Relaxed structures: TiSnS2Se2

In TiSnS2Se2, one Ti atom in 4 was replaced by Sb or Ta. All runs used one cell of 24 atoms, in which the atoms and the lattice relaxed.

TiSnS2Se2 (P3m1), relaxed in r2SCAN+rVV10:
{"group": "P3m1", "cell": {"a": 3.626, "c": 12.028}, "sites": [["S", "1b", "1/3", "2/3", 0.6335], ["S", "1c", "2/3", "1/3", 0.8816], ["Se", "1b", "1/3", "2/3", 0.1142], ["Se", "1c", "2/3", "1/3", 0.3742], ["Sn", "1a", 0, 0, 0.5101], ["Ti", "1a", 0, 0, 0.9863]]}

Sb substituting for Ti in TiSnS2Se2 (P3m1), 1 in 4, relaxed in r2SCAN+D3(BJ):
{"group": "P3m1", "cell": {"a": 7.347, "c": 12.006}, "sites": [["S", "1b", "1/3", "2/3", 0.6333], ["S", "1c", "2/3", "1/3", 0.878], ["S", "3d", 0.1697, 0.3394, 0.8795], ["S", "3d", 0.3328, 0.1664, 0.6329], ["Sb", "1a", 0, 0, 0.0052], ["Se", "1b", "1/3", "2/3", 0.1094], ["Se", "1c", "2/3", "1/3", 0.377], ["Se", "3d", 0.167, 0.334, 0.3762], ["Se", "3d", 0.3588, 0.1794, 0.1157], ["Sn", "1a", 0, 0, 0.5104], ["Sn", "3d", 0.0001, 0.5001, 0.5112], ["Ti", "3d", 0.0043, 0.5022, 0.9801]]}

Sb substituting for Ti in TiSnS2Se2 (P3m1), 1 in 4, relaxed in PBE+D3(BJ):
{"group": "P3m1", "cell": {"a": 7.34, "c": 11.671}, "sites": [["S", "1b", "1/3", "2/3", 0.6385], ["S", "1c", "2/3", "1/3", 0.8748], ["S", "3d", 0.1701, 0.3402, 0.8763], ["S", "3d", 0.3325, 0.1663, 0.6377], ["Sb", "1a", 0, 0, 0.0076], ["Se", "1b", "1/3", "2/3", 0.1141], ["Se", "1c", "2/3", "1/3", 0.3709], ["Se", "3d", 0.1672, 0.3344, 0.3695], ["Se", "3d", 0.3625, 0.1812, 0.1208], ["Sn", "1a", 0, 0, 0.5096], ["Sn", "3d", 0.0003, 0.5002, 0.5111], ["Ti", "3d", 0.0049, 0.5025, 0.9794]]}

Sb substituting for Ti in TiSnS2Se2 (P3m1), 1 in 4, relaxed in r2SCAN+rVV10:
{"group": "P3m1", "cell": {"a": 7.354, "c": 12.053}, "sites": [["S", "1b", "1/3", "2/3", 0.6329], ["S", "1c", "2/3", "1/3", 0.8784], ["S", "3d", 0.1697, 0.3394, 0.8799], ["S", "3d", 0.3329, 0.1664, 0.6324], ["Sb", "1a", 0, 0, 0.0056], ["Se", "1b", "1/3", "2/3", 0.1092], ["Se", "1c", "2/3", "1/3", 0.3771], ["Se", "3d", 0.167, 0.334, 0.3764], ["Se", "3d", 0.359, 0.1795, 0.1156], ["Sn", "1a", 0, 0, 0.5103], ["Sn", "3d", 0.0001, 0.5001, 0.511], ["Ti", "3d", 0.0044, 0.5022, 0.9802]]}

Ta substituting for Ti in TiSnS2Se2 (P3m1), 1 in 4, relaxed in r2SCAN+D3(BJ):
{"group": "P3m1", "cell": {"a": 7.226, "c": 12.024}, "sites": [["S", "1b", "1/3", "2/3", 0.6341], ["S", "1c", "2/3", "1/3", 0.88], ["S", "3d", 0.1663, 0.3327, 0.8773], ["S", "3d", 0.3334, 0.1667, 0.6341], ["Se", "1b", "1/3", "2/3", 0.1137], ["Se", "1c", "2/3", "1/3", 0.3745], ["Se", "3d", 0.1667, 0.3334, 0.3744], ["Se", "3d", 0.3333, 0.1667, 0.1166], ["Sn", "1a", 0, 0, 0.5105], ["Sn", "3d", 0.5, 0, 0.5106], ["Ta", "1a", 0, 0, 0.9829], ["Ti", "3d", 0.5015, 0.003, 0.9884]]}

Ta substituting for Ti in TiSnS2Se2 (P3m1), 1 in 4, relaxed in PBE+D3(BJ):
{"group": "P3m1", "cell": {"a": 7.198, "c": 11.723}, "sites": [["S", "1b", "1/3", "2/3", 0.6392], ["S", "1c", "2/3", "1/3", 0.8766], ["S", "3d", 0.1666, 0.3331, 0.8738], ["S", "3d", 0.3333, 0.1667, 0.6391], ["Se", "1b", "1/3", "2/3", 0.1185], ["Se", "1c", "2/3", "1/3", 0.3684], ["Se", "3d", 0.1668, 0.3336, 0.3681], ["Se", "3d", 0.3343, 0.1672, 0.1217], ["Sn", "1a", 0, 0, 0.5102], ["Sn", "3d", 0.5, 0, 0.5105], ["Ta", "1a", 0, 0, 0.9843], ["Ti", "3d", 0.5012, 0.0024, 0.9878]]}

Ta substituting for Ti in TiSnS2Se2 (P3m1), 1 in 4, relaxed in r2SCAN+rVV10:
{"group": "P3m1", "cell": {"a": 7.233, "c": 12.066}, "sites": [["S", "1b", "1/3", "2/3", 0.6337], ["S", "1c", "2/3", "1/3", 0.8804], ["S", "3d", 0.1663, 0.3326, 0.8777], ["S", "3d", 0.3334, 0.1667, 0.6336], ["Se", "1b", "1/3", "2/3", 0.1136], ["Se", "1c", "2/3", "1/3", 0.3746], ["Se", "3d", 0.1667, 0.3335, 0.3745], ["Se", "3d", 0.3332, 0.1666, 0.1165], ["Sn", "1a", 0, 0, 0.5103], ["Sn", "3d", 0.5, 0, 0.5104], ["Ta", "1a", 0, 0, 0.9831], ["Ti", "3d", 0.5015, 0.0031, 0.9887]]}
